Relaxed structures: CdHg3Se4

In CdHg3Se4, a fraction x of the Se atoms was replaced by Te. Every composition used one cell of 8 atoms with 4 of these sites, and the atoms and the lattice relaxed.

CdHg3Se4 (I-42m), relaxed in SOGGA (VASP):
{"group": "I-42m", "cell": {"a": 6.105, "c": 12.215}, "sites": [["Cd", "2b", 0, 0, 0.5], ["Hg", "2a", 0, 0, 0], ["Hg", "4d", 0, 0.5, 0.25], ["Se", "8i", 0.2489, 0.2489, 0.6245]]}

CdHg3Se4 (I-42m), relaxed in HISS (our DFT code):
{"group": "I-42m", "cell": {"a": 6.124, "c": 12.25}, "sites": [["Cd", "2b", 0, 0, 0.5], ["Hg", "2a", 0, 0, 0], ["Hg", "4d", 0, 0.5, 0.25], ["Se", "8i", 0.2493, 0.2493, 0.6247]]}

CdHg3Se4 (I-42m), relaxed in LDA (CP2K):
{"group": "I-42m", "cell": {"a": 6.071, "c": 12.146}, "sites": [["Cd", "2b", 0, 0, 0.5], ["Hg", "2a", 0, 0, 0], ["Hg", "4d", 0, 0.5, 0.25], ["Se", "8i", 0.2489, 0.2489, 0.6245]]}

CdHg3TeSe3 (Cm), relaxed in PBEsol (our DFT code):
{"group": "Cm", "cell": {"a": 8.794, "b": 8.792, "c": 7.607, "beta": 125.26}, "sites": [["Cd", "2a", 0.4802, 0, 0.9869], ["Hg", "2a", 0.0067, 0, 0.9969], ["Hg", "4b", 0.0062, 0.2585, 0.5079], ["Se", "2a", 0.3764, 0, 0.2498], ["Se", "4b", 0.3769, 0.25, 0.7513], ["Te", "2a", 0.3703, 0.5, 0.248]]}

CdHg3TeSe3 (Cm), relaxed in HISS (our DFT code):
{"group": "Cm", "cell": {"a": 8.8, "b": 8.804, "c": 7.613, "beta": 125.24}, "sites": [["Cd", "2a", 0.4809, 0, 0.9874], ["Hg", "2a", 0.0065, 0, 0.997], ["Hg", "4b", 0.0058, 0.2584, 0.5073], ["Se", "2a", 0.3761, 0, 0.2504], ["Se", "4b", 0.3767, 0.2505, 0.7509], ["Te", "2a", 0.3717, 0.5, 0.2489]]}

CdHg3TeSe3 (Cm), relaxed in LDA (CP2K):
{"group": "Cm", "cell": {"a": 8.729, "b": 8.728, "c": 7.552, "beta": 125.26}, "sites": [["Cd", "2a", 0.4813, 0, 0.9878], ["Hg", "2a", 0.007, 0, 0.995], ["Hg", "4b", 0.0057, 0.2595, 0.5085], ["Se", "2a", 0.3762, 0, 0.2497], ["Se", "4b", 0.3763, 0.2499, 0.751], ["Te", "2a", 0.3715, 0.5, 0.2484]]}

CdHg3Te2Se2 (C2), relaxed in PBEsol (our DFT code):
{"group": "C2", "cell": {"a": 14.1, "b": 6.318, "c": 6.309, "beta": 116.57}, "sites": [["Cd", "2b", 0, 0.5266, 0.5], ["Hg", "2a", 0, 0.9828, 0], ["Hg", "4c", 0.2499, 0.4961, 0.2327], ["Se", "4c", 0.125, 0.7486, 0.8762], ["Te", "4c", 0.1239, 0.2506, 0.3772]]}

CdHg3Te2Se2 (C2), relaxed in SOGGA (VASP):
{"group": "C2", "cell": {"a": 14.056, "b": 6.298, "c": 6.29, "beta": 116.56}, "sites": [["Cd", "2b", 0, 0.5265, 0.5], ["Hg", "2a", 0, 0.983, 0], ["Hg", "4c", 0.2499, 0.4962, 0.233], ["Se", "4c", 0.1252, 0.7487, 0.8766], ["Te", "4c", 0.1239, 0.2504, 0.3772]]}

CdHg3Te2Se2 (C2), relaxed in HISS (our DFT code):
{"group": "C2", "cell": {"a": 14.134, "b": 6.317, "c": 6.312, "beta": 116.48}, "sites": [["Cd", "2b", 0, 0.4742, 0.5], ["Hg", "2a", 0, 0.0168, 0], ["Hg", "4c", 0.2499, 0.0037, 0.7329], ["Se", "4c", 0.1252, 0.2509, 0.3736], ["Te", "4c", 0.1243, 0.7499, 0.8721]]}

CdHg3Te2Se2 (C2), relaxed in LDA (CP2K):
{"group": "C2", "cell": {"a": 14.007, "b": 6.273, "c": 6.267, "beta": 116.57}, "sites": [["Cd", "2b", 0, 0.4746, 0.5], ["Hg", "2a", 0, 0.0193, 0], ["Hg", "4c", 0.2499, 0.5025, 0.269], ["Se", "4c", 0.125, 0.2511, 0.3744], ["Te", "4c", 0.1242, 0.7494, 0.8718]]}

CdHg3Te3Se (Cm), relaxed in r2SCAN (our DFT code):
{"group": "Cm", "cell": {"a": 9.157, "b": 9.15, "c": 7.918, "beta": 125.28}, "sites": [["Cd", "2a", 0.0204, 0.5, 0.0134], ["Hg", "2a", 0.4926, 0.5, 0.0026], ["Hg", "4b", 0.4943, 0.2587, 0.4924], ["Se", "2a", 0.3764, 0.5, 0.2501], ["Te", "2a", 0.3742, 0, 0.2478], ["Te", "4b", 0.3739, 0.2477, 0.7506]]}

CdHg3Te3Se (Cm), relaxed in PBEsol (our DFT code):
{"group": "Cm", "cell": {"a": 9.07, "b": 9.062, "c": 7.842, "beta": 125.27}, "sites": [["Cd", "2a", 0.0198, 0.5, 0.0126], ["Hg", "2a", 0.493, 0.5, 0.0034], ["Hg", "4b", 0.4943, 0.2587, 0.4924], ["Se", "2a", 0.3765, 0.5, 0.2503], ["Te", "2a", 0.3743, 0, 0.2477], ["Te", "4b", 0.3738, 0.2479, 0.7506]]}

CdHg3Te3Se (Cm), relaxed in HISS (our DFT code):
{"group": "Cm", "cell": {"a": 9.083, "b": 9.074, "c": 7.857, "beta": 125.31}, "sites": [["Cd", "2a", 0.019, 0.5, 0.012], ["Hg", "2a", 0.4932, 0.5, 0.0036], ["Hg", "4b", 0.4947, 0.2586, 0.4929], ["Se", "2a", 0.3768, 0.5, 0.2504], ["Te", "2a", 0.3741, 0, 0.2484], ["Te", "4b", 0.3738, 0.2487, 0.7498]]}

CdHg3Te3Se (Cm), relaxed in LDA (CP2K):
{"group": "Cm", "cell": {"a": 9.013, "b": 9.007, "c": 7.795, "beta": 125.28}, "sites": [["Cd", "2a", 0.0189, 0.5, 0.0118], ["Hg", "2a", 0.4929, 0.5, 0.0052], ["Hg", "4b", 0.4946, 0.2596, 0.4918], ["Se", "2a", 0.376, 0.5, 0.2501], ["Te", "2a", 0.3746, 0, 0.2483], ["Te", "4b", 0.3742, 0.2483, 0.7505]]}

CdHg3Te4 (I-42m), relaxed in SOGGA (VASP):
{"group": "I-42m", "cell": {"a": 6.48, "c": 12.963}, "sites": [["Cd", "2b", 0, 0, 0.5], ["Hg", "2a", 0, 0, 0], ["Hg", "4d", 0, 0.5, 0.25], ["Te", "8i", 0.2498, 0.2498, 0.6248]]}

CdHg3Te4 (I-42m), relaxed in HISS (our DFT code):
{"group": "I-42m", "cell": {"a": 6.514, "c": 13.033}, "sites": [["Cd", "2b", 0, 0, 0.5], ["Hg", "2a", 0, 0, 0], ["Hg", "4d", 0, 0.5, 0.25], ["Te", "8i", 0.2498, 0.2498, 0.125]]}
